Relaxed structures: Cu3In7

One point defect at a time was put into Cu3In7: Cu vacancy; In-on-Cu antisite; Cu-on-In antisite (4-fold site). The perfect cell has 40 atoms. Its lattice was held, and the atoms relaxed.

Cu3In7 (Im-3m), relaxed in r2SCAN:
{"group": "Im-3m", "cell": {"a": 9.426}, "sites": [["Cu", "12e", 0, 0, 0.3512], ["In", "12d", 0, 0.25, 0.5], ["In", "16f", 0.1627, 0.1627, 0.1627]]}

Cu3In7 (Im-3m), relaxed in PBEsol:
{"group": "Im-3m", "cell": {"a": 9.359}, "sites": [["Cu", "12e", 0, 0, 0.3513], ["In", "12d", 0, 0.25, 0.5], ["In", "16f", 0.1627, 0.1627, 0.1627]]}

Cu3In7 (Im-3m), relaxed in r2SCAN+D3(BJ)-ATM:
{"group": "Im-3m", "cell": {"a": 9.375}, "sites": [["Cu", "12e", 0, 0, 0.351], ["In", "12d", 0, 0.25, 0.5], ["In", "16f", 0.1627, 0.1627, 0.1627]]}

A neutral Cu vacancy in Cu3In7 (Im-3m), 40-atom cell, relaxed in r2SCAN:
{"group": "P4mm", "cell": {"a": 9.426, "c": 9.426}, "sites": [["Cu", "1a", 0, 0, 0.3462], ["Cu", "1b", 0.5, 0.5, 0.1476], ["Cu", "1b", 0.5, 0.5, 0.8469], ["Cu", "4e", 0, 0.3541, 0.0012], ["Cu", "4f", 0.1459, 0.5, 0.4985], ["In", "2c", 0, 0.5, 0.2521], ["In", "2c", 0, 0.5, 0.7481], ["In", "4d", 0.1594, 0.1594, 0.8368], ["In", "4d", 0.1634, 0.1634, 0.1613], ["In", "4d", 0.3355, 0.3355, 0.6604], ["In", "4d", 0.337, 0.337, 0.3368], ["In", "4e", 0, 0.2407, 0.51], ["In", "4f", 0.2506, 0.5, 0.9973]]}

A neutral Cu vacancy in Cu3In7 (Im-3m), 40-atom cell, relaxed in PBEsol:
{"group": "P4mm", "cell": {"a": 9.359, "c": 9.359}, "sites": [["Cu", "1a", 0, 0, 0.3444], ["Cu", "1b", 0.5, 0.5, 0.1489], ["Cu", "1b", 0.5, 0.5, 0.8486], ["Cu", "4e", 0, 0.3537, 0.0007], ["Cu", "4f", 0.1457, 0.5, 0.4991], ["In", "2c", 0, 0.5, 0.252], ["In", "2c", 0, 0.5, 0.7485], ["In", "4d", 0.1593, 0.1593, 0.8358], ["In", "4d", 0.1635, 0.1635, 0.1607], ["In", "4d", 0.3359, 0.3359, 0.6612], ["In", "4d", 0.3368, 0.3368, 0.3376], ["In", "4e", 0, 0.2406, 0.5085], ["In", "4f", 0.2506, 0.5, 0.9984]]}

A neutral In-on-Cu antisite in Cu3In7 (Im-3m), 40-atom cell, relaxed in r2SCAN:
{"group": "P4mm", "cell": {"a": 9.426, "c": 9.426}, "sites": [["Cu", "1a", 0, 0, 0.3504], ["Cu", "1b", 0.5, 0.5, 0.1473], ["Cu", "1b", 0.5, 0.5, 0.8478], ["Cu", "4e", 0, 0.3556, 0.0023], ["Cu", "4f", 0.156, 0.5, 0.5011], ["In", "1a", 0, 0, 0.6635], ["In", "2c", 0, 0.5, 0.2498], ["In", "2c", 0, 0.5, 0.7471], ["In", "4d", 0.1622, 0.1622, 0.168], ["In", "4d", 0.1754, 0.1754, 0.8556], ["In", "4d", 0.337, 0.337, 0.6604], ["In", "4d", 0.3388, 0.3388, 0.3353], ["In", "4e", 0, 0.2604, 0.4781], ["In", "4f", 0.2513, 0.5, 0.9984]]}

A neutral In-on-Cu antisite in Cu3In7 (Im-3m), 40-atom cell, relaxed in PBEsol:
{"group": "P4mm", "cell": {"a": 9.359, "c": 9.359}, "sites": [["Cu", "1a", 0, 0, 0.3504], ["Cu", "1b", 0.5, 0.5, 0.1465], ["Cu", "1b", 0.5, 0.5, 0.8471], ["Cu", "4e", 0, 0.3556, 0.0027], ["Cu", "4f", 0.1555, 0.5, 0.5002], ["In", "1a", 0, 0, 0.6645], ["In", "2c", 0, 0.5, 0.2501], ["In", "2c", 0, 0.5, 0.7472], ["In", "4d", 0.1621, 0.1621, 0.1679], ["In", "4d", 0.1755, 0.1755, 0.8553], ["In", "4d", 0.3368, 0.3368, 0.6597], ["In", "4d", 0.3389, 0.3389, 0.3344], ["In", "4e", 0, 0.2596, 0.4804], ["In", "4f", 0.2514, 0.5, 0.9986]]}

A neutral Cu-on-In antisite (4-fold site) in Cu3In7 (Im-3m), 40-atom cell, relaxed in r2SCAN:
{"group": "P-4m2", "cell": {"a": 9.426, "c": 9.426}, "sites": [["Cu", "1d", 0, 0, 0.5], ["Cu", "2g", 0, 0.5, 0.5961], ["Cu", "2g", 0, 0.5, 0.8869], ["Cu", "4j", 0, 0.1432, 0.2561], ["Cu", "4k", 0.3505, 0.5, 0.2477], ["In", "1a", 0, 0, 0], ["In", "1b", 0.5, 0.5, 0], ["In", "1c", 0.5, 0.5, 0.5], ["In", "4j", 0, 0.2425, 0.7147], ["In", "4k", 0.2498, 0.5, 0.7517], ["In", "8l", 0.1598, 0.3363, 0.0838], ["In", "8l", 0.1639, 0.3363, 0.4085]]}

A neutral Cu-on-In antisite (4-fold site) in Cu3In7 (Im-3m), 40-atom cell, relaxed in PBEsol:
{"group": "P-4m2", "cell": {"a": 9.359, "c": 9.359}, "sites": [["Cu", "1d", 0, 0, 0.5], ["Cu", "2g", 0, 0.5, 0.5976], ["Cu", "2g", 0, 0.5, 0.8887], ["Cu", "4j", 0, 0.143, 0.2574], ["Cu", "4k", 0.3504, 0.5, 0.2482], ["In", "1a", 0, 0, 0], ["In", "1b", 0.5, 0.5, 0], ["In", "1c", 0.5, 0.5, 0.5], ["In", "4j", 0, 0.2438, 0.7212], ["In", "4k", 0.25, 0.5, 0.751], ["In", "8l", 0.16, 0.3361, 0.0848], ["In", "8l", 0.1632, 0.3362, 0.4097]]}

A neutral Cu-on-In antisite (4-fold site) in Cu3In7 (Im-3m), 40-atom cell, relaxed in r2SCAN+D3(BJ)-ATM:
{"group": "P-4m2", "cell": {"a": 9.375, "c": 9.375}, "sites": [["Cu", "1d", 0, 0, 0.5], ["Cu", "2g", 0, 0.5, 0.5958], ["Cu", "2g", 0, 0.5, 0.8873], ["Cu", "4j", 0, 0.1436, 0.2558], ["Cu", "4k", 0.3502, 0.5, 0.2478], ["In", "1a", 0, 0, 0], ["In", "1b", 0.5, 0.5, 0], ["In", "1c", 0.5, 0.5, 0.5], ["In", "4j", 0, 0.2428, 0.7164], ["In", "4k", 0.2498, 0.5, 0.7513], ["In", "8l", 0.1599, 0.3363, 0.0838], ["In", "8l", 0.1638, 0.3361, 0.4087]]}
